Monoclinic YAlSc4In2N8 from first principles

This crystal was derived from YSc2InN4 (P2/m; itself made from ScN by substitution) by replacing 50% of the Y by Al in an ordered pattern.

VASP relaxed the cell in r2SCAN, with PBE PAW potentials (N, Al, Sc_sv, Y_sv, In_d), a 520 eV cutoff, Gaussian smearing of 0.02 eV. That geometry also served for the hybrid HSE06 (VASP).

Computing times, on virtual CPUs of a shared Intel Xeon server
Method | k-points | One run
r2SCAN (VASP) | 5×5×5 | not given
r2SCAN (GPAW) | 5×5×5 | 98 min on 8 CPUs
TPSS (VASP) | 5×5×5 | not given
HSE06 (VASP) | 3×3×3 | not given
One run is the wall time to compute the 16-atom cell from scratch, at fixed geometry with those k-points, plus any analysis of its bands, orbitals and charges, which differs between methods.

The crystal is monoclinic (C2/m). Its primitive cell in extended XYZ format, in Å:
16
Lattice="0 -3.6997 5.272 -3.2323 -5.585 0.0376 3.2323 -5.585 0.0376" pbc="T T T"
N 0.055 -11.182 3.973
N -0.055 -5.597 3.935
N 1.616 -8.362 3.904
N -1.616 -8.253 4.03
N 1.616 -6.616 1.317
N -1.616 -6.508 1.443
N -0.055 -3.688 1.375
N 0.055 -9.273 1.412
Sc 1.616 -4.642 2.655
Sc -1.616 -4.642 2.655
Sc 0 -1.85 2.636
Sc 0 -7.435 2.674
Al -1.616 -2.793 0.019
Y 1.616 -2.793 0.019
In 0 0 0
In 0 -5.585 0.038

Method | Band gap (eV) | Formation energy (eV/atom) | Volume per atom (Å³) | Harmonic-mean electron mass (m_e)
r2SCAN | 1.57 | −1.418 | 11.84 | 0.425
HSE06 | 2.30 | n/a | n/a | n/a

In r2SCAN the gap is direct in this ordered cell; the valence edge is mainly N p; the conduction edge is mainly Sc d. Local-orbital LDA in the program SIESTA disagrees on the formation energy, giving −1.779 eV/atom.

At 0 K, the machine-learned potential PET-MAD-S 1.6 finds it unstable, with imaginary vibration at the zone centre (down to 129i cm⁻¹). Its r2SCAN energy of mixing from YSc2InN4 and AlSc2InN4 in the P2/m structure is +31 meV/atom.